Relaxed structures: CuAlTe2

Biaxial strain was applied to CuAlTe2 in the (001) plane. Positive strain is tensile. The atoms and the rest of the lattice relaxed, so that the only stress is the imposed one.

CuAlTe2 (I-42d), -3% biaxial strain in the (001) plane, relaxed in HSE06 (VASP):
{"group": "I-42d", "cell": {"a": 5.888, "c": 12.385}, "sites": [["Al", "4b", 0, 0, 0.5], ["Cu", "4a", 0, 0, 0], ["Te", "8d", 0.2439, 0.75, 0.125]]}

CuAlTe2 (I-42d), -3% biaxial strain in the (001) plane, relaxed in PBEsol (VASP):
{"group": "I-42d", "cell": {"a": 5.821, "c": 12.373}, "sites": [["Al", "4b", 0, 0, 0.5], ["Cu", "4a", 0, 0, 0], ["Te", "8d", 0.2363, 0.75, 0.125]]}

CuAlTe2 (I-42d), -3% biaxial strain in the (001) plane, relaxed in r2SCAN (VASP):
{"group": "I-42d", "cell": {"a": 5.861, "c": 12.402}, "sites": [["Al", "4b", 0, 0, 0.5], ["Cu", "4a", 0, 0, 0], ["Te", "8d", 0.2402, 0.75, 0.125]]}

CuAlTe2 (I-42d), -1.5% biaxial strain in the (001) plane, relaxed in HSE06 (VASP):
{"group": "I-42d", "cell": {"a": 5.98, "c": 12.209}, "sites": [["Al", "4b", 0, 0, 0.5], ["Cu", "4a", 0, 0, 0], ["Te", "8d", 0.245, 0.75, 0.125]]}

CuAlTe2 (I-42d), -1.5% biaxial strain in the (001) plane, relaxed in PBEsol (VASP):
{"group": "I-42d", "cell": {"a": 5.911, "c": 12.165}, "sites": [["Al", "4b", 0, 0, 0.5], ["Cu", "4a", 0, 0, 0], ["Te", "8d", 0.2369, 0.75, 0.125]]}

CuAlTe2 (I-42d), -1.5% biaxial strain in the (001) plane, relaxed in r2SCAN (VASP):
{"group": "I-42d", "cell": {"a": 5.952, "c": 12.204}, "sites": [["Al", "4b", 0, 0, 0.5], ["Cu", "4a", 0, 0, 0], ["Te", "8d", 0.241, 0.75, 0.125]]}

CuAlTe2 (I-42d), +1.5% biaxial strain in the (001) plane, relaxed in HSE06 (VASP):
{"group": "I-42d", "cell": {"a": 6.162, "c": 11.811}, "sites": [["Al", "4b", 0, 0, 0.5], ["Cu", "4a", 0, 0, 0], ["Te", "8d", 0.2475, 0.75, 0.125]]}

CuAlTe2 (I-42d), +1.5% biaxial strain in the (001) plane, relaxed in PBEsol (VASP):
{"group": "I-42d", "cell": {"a": 6.091, "c": 11.74}, "sites": [["Al", "4b", 0, 0, 0.5], ["Cu", "4a", 0, 0, 0], ["Te", "8d", 0.2384, 0.75, 0.125]]}

CuAlTe2 (I-42d), +1.5% biaxial strain in the (001) plane, relaxed in r2SCAN (VASP):
{"group": "I-42d", "cell": {"a": 6.133, "c": 11.798}, "sites": [["Al", "4b", 0, 0, 0.5], ["Cu", "4a", 0, 0, 0], ["Te", "8d", 0.2429, 0.75, 0.125]]}

CuAlTe2 (I-42d), +3% biaxial strain in the (001) plane, relaxed in HSE06 (VASP):
{"group": "I-42d", "cell": {"a": 6.253, "c": 11.614}, "sites": [["Al", "4b", 0, 0, 0.5], ["Cu", "4a", 0, 0, 0], ["Te", "8d", 0.2489, 0.75, 0.125]]}

CuAlTe2 (I-42d), +3% biaxial strain in the (001) plane, relaxed in PBEsol (VASP):
{"group": "I-42d", "cell": {"a": 6.181, "c": 11.518}, "sites": [["Al", "4b", 0, 0, 0.5], ["Cu", "4a", 0, 0, 0], ["Te", "8d", 0.2393, 0.75, 0.125]]}

CuAlTe2 (I-42d), +3% biaxial strain in the (001) plane, relaxed in r2SCAN (VASP):
{"group": "I-42d", "cell": {"a": 6.224, "c": 11.59}, "sites": [["Al", "4b", 0, 0, 0.5], ["Cu", "4a", 0, 0, 0], ["Te", "8d", 0.244, 0.75, 0.125]]}

CuAlTe2 (I-42d), +3% biaxial strain in the (001) plane, other dimensions held, relaxed in HSE06 (VASP):
{"group": "I-42d", "cell": {"a": 6.253, "c": 12.014}, "sites": [["Al", "4b", 0, 0, 0.5], ["Cu", "4a", 0, 0, 0], ["Te", "8d", 0.25, 0.75, 0.125]]}

CuAlTe2 (I-42d), +3% biaxial strain in the (001) plane, other dimensions held, relaxed in PBEsol (VASP):
{"group": "I-42d", "cell": {"a": 6.181, "c": 11.954}, "sites": [["Al", "4b", 0, 0, 0.5], ["Cu", "4a", 0, 0, 0], ["Te", "8d", 0.2394, 0.75, 0.125]]}

CuAlTe2 (I-42d), +3% biaxial strain in the (001) plane, other dimensions held, relaxed in r2SCAN (VASP):
{"group": "I-42d", "cell": {"a": 6.224, "c": 12.004}, "sites": [["Al", "4b", 0, 0, 0.5], ["Cu", "4a", 0, 0, 0], ["Te", "8d", 0.2445, 0.75, 0.125]]}
